Relaxed structures: Ga4P3As

One point defect at a time was put into Ga4P3As: Ga vacancy (site 5 of 8); P-on-As antisite (site 1 of 2). The perfect cell has 48 atoms. Its lattice was held, and the atoms relaxed.

A neutral Ga vacancy (site 5 of 8) in Ga4P3As (R3m), 48-atom cell, spin-polarized, relaxed in r2SCAN:
47
Lattice="-5.8384 3.3708 0 0 6.7416 0 1.9461 -1.1236 -25.4344" pbc="T T T"
P -3.892 2.247 -23.068
P -0.001 2.247 -23.068
P -1.946 5.619 -23.068
Ga -1.946 1.124 -22.285
Ga -3.892 4.494 -22.29
Ga 0 4.494 -22.29
As -1.947 1.124 -19.833
As -3.892 4.494 -19.841
As 0 4.494 -19.841
Ga 0.003 -0.002 -18.936
Ga -1.946 3.375 -18.936
Ga -3.896 6.74 -18.936
P 0.001 -0.001 -16.59
P -1.946 3.373 -16.59
P -3.894 6.741 -16.59
Ga -3.881 2.241 -15.769
Ga -0.012 2.241 -15.769
Ga -1.946 5.632 -15.769
P -3.798 2.193 -13.433
P -0.094 2.193 -13.433
P -1.946 5.726 -13.433
Ga -3.892 4.494 -12.77
Ga 0 4.494 -12.77
P -1.946 1.123 -10.353
P -3.892 4.494 -10.392
P 0 4.494 -10.392
Ga 0.006 -0.003 -9.644
Ga -1.946 3.377 -9.645
Ga -3.897 6.738 -9.645
P -0.003 0.002 -7.253
P -1.946 3.367 -7.253
P -3.889 6.744 -7.253
Ga -3.892 2.247 -6.489
Ga 0 2.247 -6.489
Ga -1.946 5.618 -6.489
As -3.893 2.248 -4.026
As 0.001 2.248 -4.026
As -1.946 5.617 -4.026
Ga -1.946 1.123 -3.149
Ga -3.892 4.494 -3.146
Ga 0 4.494 -3.146
P -1.946 1.123 -0.784
P -3.892 4.495 -0.782
P 0 4.494 -0.782
Ga 0 0 -0.003
Ga -1.946 3.37 -0.003
Ga -3.892 6.742 -0.003

A neutral Ga vacancy (site 5 of 8) in Ga4P3As (R3m), 48-atom cell, spin-polarized, relaxed in PBEsol (doubtful):
47
Lattice="-5.8275 3.3645 0 0 6.7291 0 1.9425 -1.1215 -25.3667" pbc="T T T"
P -3.884 2.243 -22.996
P -0.001 2.242 -22.996
P -1.942 5.609 -22.996
Ga -1.943 1.122 -22.207
Ga -3.885 4.486 -22.217
Ga 0 4.486 -22.217
As -3.885 4.487 -19.763
As -0.001 4.486 -19.763
As -1.943 1.122 -19.749
Ga 0.005 -0.003 -18.854
Ga -1.943 3.371 -18.853
Ga -3.891 6.726 -18.853
P 0.004 -0.002 -16.503
P -1.943 3.371 -16.502
P -3.891 6.727 -16.502
Ga -3.868 2.233 -15.683
Ga -0.019 2.233 -15.684
Ga -1.943 5.629 -15.684
P -3.749 2.164 -13.339
P -0.137 2.164 -13.339
P -1.942 5.765 -13.339
Ga -3.885 4.486 -12.714
Ga 0 4.486 -12.714
P -1.942 1.121 -10.596
P -3.885 4.486 -10.349
P 0 4.486 -10.349
Ga -0.053 0.03 -9.669
Ga -1.942 3.303 -9.67
Ga -3.831 6.76 -9.67
P -0.01 0.006 -7.274
P -1.942 3.352 -7.274
P -3.874 6.735 -7.274
Ga -3.887 2.244 -6.51
Ga 0.003 2.244 -6.511
Ga -1.942 5.604 -6.511
As -3.888 2.245 -4.039
As 0.004 2.245 -4.04
As -1.942 5.603 -4.04
Ga -1.942 1.121 -3.156
Ga -3.885 4.486 -3.146
Ga 0 4.486 -3.146
P -1.942 1.121 -0.787
P -3.885 4.486 -0.781
P 0 4.486 -0.781
Ga 0 0 -0.001
Ga -1.943 3.363 -0.001
Ga -3.884 6.73 -0.001

A neutral Ga vacancy (site 5 of 8) in Ga4P3As (R3m), 48-atom cell, spin-polarized, relaxed in r2SCAN+rVV10:
47
Lattice="-5.8229 3.3619 0 0 6.7237 0 1.941 -1.1206 -25.3349" pbc="T T T"
P -3.881 2.241 -22.975
P -0.001 2.24 -22.975
P -1.941 5.604 -22.975
Ga -1.941 1.121 -22.193
Ga -3.882 4.483 -22.201
Ga 0 4.482 -22.201
As -3.882 4.483 -19.759
As 0 4.482 -19.759
As -1.941 1.121 -19.748
Ga 0.004 -0.002 -18.856
Ga -1.941 3.367 -18.855
Ga -3.886 6.721 -18.855
P 0.004 -0.002 -16.516
P -1.941 3.366 -16.515
P -3.886 6.721 -16.515
Ga -3.867 2.233 -15.697
Ga -0.015 2.233 -15.697
Ga -1.941 5.62 -15.697
P -3.771 2.177 -13.364
P -0.11 2.178 -13.364
P -1.941 5.73 -13.364
Ga -3.882 4.482 -12.718
Ga 0 4.482 -12.718
P -1.941 1.121 -10.364
P -3.882 4.482 -10.349
P 0 4.483 -10.349
Ga -0.003 0.002 -9.618
Ga -1.941 3.358 -9.618
Ga -3.879 6.726 -9.618
P -0.006 0.003 -7.233
P -1.941 3.355 -7.233
P -3.876 6.727 -7.233
Ga -3.883 2.242 -6.472
Ga 0.001 2.242 -6.472
Ga -1.941 5.602 -6.472
As -3.884 2.242 -4.016
As 0.002 2.242 -4.016
As -1.941 5.601 -4.016
Ga -1.941 1.121 -3.142
Ga -3.882 4.483 -3.137
Ga 0 4.482 -3.137
P -1.941 1.12 -0.783
P -3.882 4.483 -0.78
P 0 4.482 -0.78
Ga 0 0 -0.004
Ga -1.942 3.361 -0.003
Ga -3.882 6.725 -0.003

A neutral P-on-As antisite (site 1 of 2) in Ga4P3As (R3m), 48-atom cell, relaxed in r2SCAN:
48
Lattice="-5.8384 3.3708 0 0 6.7416 0 1.9461 -1.1236 -25.4344" pbc="T T T"
Ga -3.887 2.244 -25.416
Ga -0.006 2.244 -25.416
Ga -1.946 5.624 -25.416
P -3.885 2.243 -23.048
P -0.007 2.243 -23.048
P -1.946 5.626 -23.048
Ga -3.892 4.494 -22.293
Ga 0 4.494 -22.293
Ga -1.946 1.124 -22.236
P -1.946 1.124 -19.851
As -3.892 4.494 -19.85
As 0 4.494 -19.85
Ga -0.047 0.027 -19.011
Ga -1.946 3.316 -19.011
Ga -3.845 6.769 -19.011
P -0.006 0.004 -16.649
P -1.946 3.364 -16.649
P -3.886 6.745 -16.649
Ga -3.894 2.248 -15.872
Ga 0.002 2.248 -15.872
Ga -1.946 5.616 -15.872
P -3.895 2.249 -13.505
P 0.002 2.249 -13.505
P -1.946 5.615 -13.505
Ga -1.946 1.124 -12.733
Ga -3.892 4.494 -12.727
Ga 0 4.494 -12.727
P -1.946 1.124 -10.365
P -3.892 4.495 -10.361
P 0 4.494 -10.361
Ga 0 0 -9.586
Ga -1.946 3.37 -9.586
Ga -3.892 6.742 -9.586
P 0 0 -7.218
P -1.946 3.37 -7.218
P -3.892 6.742 -7.218
Ga -3.892 2.247 -6.443
Ga 0 2.247 -6.446
Ga -1.946 5.618 -6.446
As -3.892 2.247 -3.991
As 0 2.247 -3.994
As -1.946 5.618 -3.994
Ga -1.945 1.123 -3.119
Ga -3.892 4.496 -3.119
Ga -0.001 4.494 -3.119
P -1.943 1.122 -0.758
P -3.892 4.498 -0.758
P -0.003 4.492 -0.758

A neutral P-on-As antisite (site 1 of 2) in Ga4P3As (R3m), 48-atom cell, relaxed in PBEsol:
48
Lattice="-5.8275 3.3645 0 0 6.7291 0 1.9425 -1.1215 -25.3667" pbc="T T T"
Ga -3.879 2.24 -25.347
Ga -0.006 2.239 -25.347
Ga -1.942 5.615 -25.347
P -3.877 2.238 -22.986
P -0.008 2.238 -22.986
P -1.942 5.617 -22.986
Ga -1.943 1.122 -22.176
Ga -3.885 4.486 -22.235
Ga 0 4.486 -22.235
P -1.943 1.122 -19.798
As -3.885 4.486 -19.796
As 0 4.486 -19.796
Ga -0.049 0.028 -18.958
Ga -1.943 3.308 -18.958
Ga -3.836 6.757 -18.958
P -0.006 0.004 -16.601
P -1.943 3.357 -16.601
P -3.879 6.733 -16.601
Ga -3.887 2.244 -15.829
Ga 0.002 2.244 -15.829
Ga -1.943 5.605 -15.829
P -3.888 2.244 -13.468
P 0.003 2.244 -13.468
P -1.942 5.605 -13.468
Ga -1.942 1.121 -12.701
Ga -3.885 4.486 -12.693
Ga 0 4.486 -12.693
P -1.942 1.121 -10.339
P -3.885 4.486 -10.334
P 0 4.486 -10.334
Ga 0 0 -9.563
Ga -1.943 3.364 -9.563
Ga -3.884 6.73 -9.563
P 0 0 -7.201
P -1.943 3.364 -7.201
P -3.885 6.73 -7.201
Ga -3.885 2.243 -6.43
Ga 0 2.243 -6.433
Ga -1.943 5.607 -6.433
As -3.885 2.243 -3.982
As 0 2.243 -3.986
As -1.942 5.607 -3.986
Ga -1.941 1.121 -3.108
Ga -3.885 4.488 -3.108
Ga -0.001 4.485 -3.108
P -1.939 1.119 -0.754
P -3.885 4.49 -0.753
P -0.004 4.484 -0.753

A neutral P-on-As antisite (site 1 of 2) in Ga4P3As (R3m), 48-atom cell, relaxed in r2SCAN+rVV10:
48
Lattice="-5.8229 3.3619 0 0 6.7237 0 1.941 -1.1206 -25.3349" pbc="T T T"
Ga -3.876 2.238 -25.317
Ga -0.006 2.238 -25.317
Ga -1.941 5.61 -25.317
P -3.875 2.237 -22.957
P -0.007 2.237 -22.957
P -1.941 5.612 -22.957
Ga -3.882 4.482 -22.206
Ga 0 4.482 -22.206
Ga -1.941 1.121 -22.149
P -1.941 1.121 -19.774
As -3.882 4.483 -19.772
As 0 4.482 -19.772
Ga -0.047 0.027 -18.938
Ga -1.941 3.307 -18.938
Ga -3.835 6.751 -18.938
P -0.006 0.004 -16.583
P -1.941 3.355 -16.583
P -3.876 6.727 -16.583
Ga -3.884 2.242 -15.81
Ga 0.002 2.242 -15.811
Ga -1.941 5.601 -15.811
P -3.884 2.243 -13.451
P 0.002 2.243 -13.452
P -1.941 5.6 -13.452
Ga -1.941 1.121 -12.684
Ga -3.882 4.483 -12.677
Ga 0 4.482 -12.677
P -1.941 1.121 -10.324
P -3.882 4.483 -10.319
P 0 4.482 -10.319
Ga 0 0 -9.548
Ga -1.941 3.361 -9.548
Ga -3.881 6.724 -9.548
P 0 0 -7.189
P -1.941 3.361 -7.189
P -3.882 6.724 -7.189
Ga -3.882 2.241 -6.418
Ga 0 2.241 -6.42
Ga -1.941 5.603 -6.42
As -3.882 2.241 -3.975
As 0 2.241 -3.979
As -1.941 5.603 -3.979
Ga -1.94 1.12 -3.108
Ga -3.882 4.484 -3.107
Ga -0.001 4.482 -3.107
P -1.937 1.119 -0.755
P -3.882 4.487 -0.754
P -0.003 4.48 -0.754
